Relaxed structures: TiMoInC

In TiMoInC, every In atom was replaced by Mg or Pb. Each began in the structure of TiMoInC, and the atoms and the lattice relaxed within its symmetry.

TiMoInC (P63mc), relaxed in r2SCAN+SOC:
{"group": "P6_3mc", "cell": {"a": 3.104, "c": 14.034}, "sites": [["C", "2a", 0, 0, 0.4234], ["In", "2b", "1/3", "2/3", 0.6733], ["Mo", "2b", "1/3", "2/3", 0.3416], ["Ti", "2b", "1/3", "2/3", 0.0017]]}

TiMoInC (P63mc), relaxed in HSE06:
{"group": "P6_3mc", "cell": {"a": 3.093, "c": 13.98}, "sites": [["C", "2a", 0, 0, 0.4234], ["In", "2b", "1/3", "2/3", 0.6739], ["Mo", "2b", "1/3", "2/3", 0.3423], ["Ti", "2b", "1/3", "2/3", 0.0003]]}

TiMoInC (P63mc), relaxed in HISS:
{"group": "P6_3mc", "cell": {"a": 3.078, "c": 13.945}, "sites": [["C", "2a", 0, 0, 0.4237], ["In", "2b", "1/3", "2/3", 0.6739], ["Mo", "2b", "1/3", "2/3", 0.3423], ["Ti", "2b", "1/3", "2/3", 0.0001]]}

TiMoMgC (P63mc), relaxed in PBEsol:
{"group": "P6_3mc", "cell": {"a": 3.032, "c": 14.546}, "sites": [["C", "2a", 0, 0, 0.4225], ["Mg", "2b", "1/3", "2/3", 0.6761], ["Mo", "2b", "1/3", "2/3", 0.3424], ["Ti", "2b", "1/3", "2/3", 0.9989]]}

TiMoMgC (P63mc), relaxed in r2SCAN+SOC:
{"group": "P6_3mc", "cell": {"a": 3.046, "c": 14.663}, "sites": [["C", "2a", 0, 0, 0.4227], ["Mg", "2b", "1/3", "2/3", 0.6763], ["Mo", "2b", "1/3", "2/3", 0.3419], ["Ti", "2b", "1/3", "2/3", 0.9991]]}

TiMoMgC (P63mc), relaxed in HSE06:
{"group": "P6_3mc", "cell": {"a": 3.024, "c": 14.64}, "sites": [["C", "2a", 0, 0, 0.4227], ["Mg", "2b", "1/3", "2/3", 0.6768], ["Mo", "2b", "1/3", "2/3", 0.3418], ["Ti", "2b", "1/3", "2/3", 0.9987]]}

TiMoMgC (P63mc), relaxed in HISS:
{"group": "P6_3mc", "cell": {"a": 3.008, "c": 14.633}, "sites": [["C", "2a", 0, 0, 0.4228], ["Mg", "2b", "1/3", "2/3", 0.6772], ["Mo", "2b", "1/3", "2/3", 0.3413], ["Ti", "2b", "1/3", "2/3", 0.9987]]}

TiMoPbC (P63mc), relaxed in PBEsol:
{"group": "P6_3mc", "cell": {"a": 3.225, "c": 13.485}, "sites": [["C", "2a", 0, 0, 0.4219], ["Mo", "2b", "1/3", "2/3", 0.3463], ["Pb", "2b", "1/3", "2/3", 0.6742], ["Ti", "2b", "1/3", "2/3", 0.9975]]}

TiMoPbC (P63mc), relaxed in r2SCAN+SOC:
{"group": "P6_3mc", "cell": {"a": 3.26, "c": 13.478}, "sites": [["C", "2a", 0, 0, 0.4219], ["Mo", "2b", "1/3", "2/3", 0.3467], ["Pb", "2b", "1/3", "2/3", 0.6746], ["Ti", "2b", "1/3", "2/3", 0.9968]]}

TiMoPbC (P63mc), relaxed in HSE06:
{"group": "P6_3mc", "cell": {"a": 3.244, "c": 13.454}, "sites": [["C", "2a", 0, 0, 0.4216], ["Mo", "2b", "1/3", "2/3", 0.3475], ["Pb", "2b", "1/3", "2/3", 0.6752], ["Ti", "2b", "1/3", "2/3", 0.9957]]}

TiMoPbC (P63mc), relaxed in HISS:
{"group": "P6_3mc", "cell": {"a": 3.233, "c": 13.394}, "sites": [["C", "2a", 0, 0, 0.4219], ["Mo", "2b", "1/3", "2/3", 0.3476], ["Pb", "2b", "1/3", "2/3", 0.6753], ["Ti", "2b", "1/3", "2/3", 0.9952]]}

TiMoMgC (P63mc), held on the lattice of TiMoInC, relaxed in r2SCAN:
{"group": "P6_3mc", "cell": {"a": 3.104, "c": 14.041}, "sites": [["C", "2a", 0, 0, 0.4226], ["Mg", "2b", "1/3", "2/3", 0.6757], ["Mo", "2b", "1/3", "2/3", 0.342], ["Ti", "2b", "1/3", "2/3", 0.9997]]}

TiMoMgC (P63mc), held on the lattice of TiMoInC, relaxed in PBEsol:
{"group": "P6_3mc", "cell": {"a": 3.081, "c": 13.94}, "sites": [["C", "2a", 0, 0, 0.4227], ["Mg", "2b", "1/3", "2/3", 0.6754], ["Mo", "2b", "1/3", "2/3", 0.3421], ["Ti", "2b", "1/3", "2/3", 0.9998]]}

TiMoMgC (P63mc), held on the lattice of TiMoInC, relaxed in r2SCAN+SOC:
{"group": "P6_3mc", "cell": {"a": 3.104, "c": 14.034}, "sites": [["C", "2a", 0, 0, 0.4226], ["Mg", "2b", "1/3", "2/3", 0.6757], ["Mo", "2b", "1/3", "2/3", 0.342], ["Ti", "2b", "1/3", "2/3", 0.9997]]}

TiMoMgC (P63mc), held on the lattice of TiMoInC, relaxed in HSE06:
{"group": "P6_3mc", "cell": {"a": 3.094, "c": 13.974}, "sites": [["C", "2a", 0, 0, 0.4222], ["Mg", "2b", "1/3", "2/3", 0.676], ["Mo", "2b", "1/3", "2/3", 0.3432], ["Ti", "2b", "1/3", "2/3", 0.9986]]}

TiMoMgC (P63mc), held on the lattice of TiMoInC, relaxed in HISS:
{"group": "P6_3mc", "cell": {"a": 3.078, "c": 13.943}, "sites": [["C", "2a", 0, 0, 0.4223], ["Mg", "2b", "1/3", "2/3", 0.6761], ["Mo", "2b", "1/3", "2/3", 0.3432], ["Ti", "2b", "1/3", "2/3", 0.9984]]}
